Monoclinic ScAl2In3N6 from first principles

ScAl2In3N6 was derived from ScInN2 (P2/m; itself made from ScN by substitution) by replacing 66.7% of the Sc by Al in an ordered pattern.

VASP relaxed the cell in r2SCAN, with PBE PAW potentials (N, Al, Sc_sv, In_d), a 520 eV cutoff, Gaussian smearing of 0.02 eV. That geometry also served for the hybrid B3LYP (VASP). A copy was also relaxed with PBEsol (VASP).

Computing times, on virtual CPUs of a shared Intel Xeon server
Method | k-points | One run
r2SCAN (VASP) | 4×7×3 | not given
r2SCAN (GPAW) | 4×7×3 | 5 min on 6 CPUs
PBEsol (VASP) | 4×7×3 | not given
B3LYP (VASP) | 3×4×2 | not given
One run is the wall time to compute the 12-atom cell from scratch, at fixed geometry with those k-points, plus any analysis of its bands, orbitals and charges, which differs between methods.

A machine-learned potential finds that this structure, once disturbed, distorts and gains at least 37 meV per atom.

The crystal is monoclinic (P2/m). Its primitive cell in extended XYZ format, in Å:
12
Lattice="-5.4708 0 -0.0052 0 -3.1557 0 0.0075 0 7.727" pbc="T T T"
N -1.925 0 6.414
N -4.442 -1.578 6.301
N 0.004 0 3.864
N -1.021 -1.578 1.421
N -2.732 -1.578 3.861
N -3.538 0 1.308
Sc -2.735 -1.578 -0.003
Al -3.615 0 5.145
Al -1.849 0 2.577
In 0 0 0
In -4.547 -1.578 2.597
In -0.916 -1.578 5.125

Band gap (eV): r2SCAN gives 1.47, B3LYP gives 2.48, PBEsol gives 0.97
Formation energy (eV/atom): r2SCAN gives −0.658, PBEsol gives −0.577
Volume per atom (Å³): r2SCAN gives 11.12, PBEsol gives 11.04
Harmonic-mean electron mass (m_e): r2SCAN gives 0.199, PBEsol gives 0.179

In r2SCAN the gap is indirect; the valence edge is mainly N p; the conduction edge is mainly N s, In s and Al s.

At 0 K, the machine-learned potential PET-OMat-S finds it unstable, with imaginary vibration at the zone centre (down to 216i cm⁻¹).